Computed properties of Ru2CuAl3 (P4/nmm)

The starting structure is that of RuAl (Pm-3m), with 1/3 of the Ru replaced by Cu in one ordered arrangement.

r2SCAN: meta-GGA DFT (our DFT code), gave the structure
HSE06: hybrid DFT (our DFT code), at the r2SCAN geometry
PBEsol: plane-wave DFT (our DFT code), relaxed for itself
SevenNet-l3i5: machine-learned potential, relaxed for itself

Computing times, on virtual CPUs of a shared AMD EPYC server
Method | k-points | One run
r2SCAN (our DFT code) | 8×8×4 | 70 s on 1 CPU
r2SCAN (VASP) | 8×8×4 | not given
PBEsol (our DFT code) | 8×8×4 | 36 s on 1 CPU
v2-sregTM (VASP) | 8×8×4 | not given
r2SCAN+SOC (our DFT code) | 8×8×4 | 74 s on 2 CPUs
HSE12s (our DFT code) | 8×8×4 | 1.8 min on 6 CPUs
HSE06 (our DFT code) | 8×8×4 | 92 s on 6 CPUs
SevenNet-l3i5 | n/a | under 1 s on 1 CPU
One run is the wall time to compute the 12-atom cell from scratch, at fixed geometry with those k-points, plus any analysis of its bands, orbitals and charges, which differs between methods.

HSE06 tends to make a metal's bands too wide and its moments too large, so a GGA is often nearer to measurement. The density of states is a broadened average over interpolated bands, and can be 20% or more from the value at the Fermi level itself.

The crystal is tetragonal (P4/nmm). Its primitive cell in POSCAR format:
Ru2CuAl3
1.0
4.2394 0 0
0 4.2394 0
0 0 8.7597
Al Cu Ru
6 2 4
Direct
0.5 0.5 0.1603
0.5 0.5 0.5
0.5 0.5 0.8397
0 0 0.1603
0 0 0.5
0 0 0.8397
0.5 0 0.6671
0 0.5 0.3329
0.5 0 0.3383
0.5 0 0.9982
0 0.5 0.6617
0 0.5 0.0018

Property | r2SCAN | HSE06 | PBEsol | SevenNet-l3i5
Formation energy (eV/atom) | −0.620 | n/a | −0.549 | −0.590
Volume per atom (Å³) | 13.12 | n/a | 13.05 | 13.48
Bulk modulus (GPa) | n/a | n/a | 188 | 173
Density of states within 0.4 eV of E_F (states/eV per atom) | 0.31 | 0.23 | 0.34 | n/a
Shear modulus (GPa) | n/a | n/a | 95 | 51
Debye temperature from elasticity (K) | n/a | n/a | 506 | 378
Highest phonon at Γ (cm⁻¹) | n/a | n/a | 377 | 356

It has no band gap in r2SCAN. It has none in HSE12s or HSE06 either.

At 0 K, PBEsol finds no imaginary vibration at the zone centre.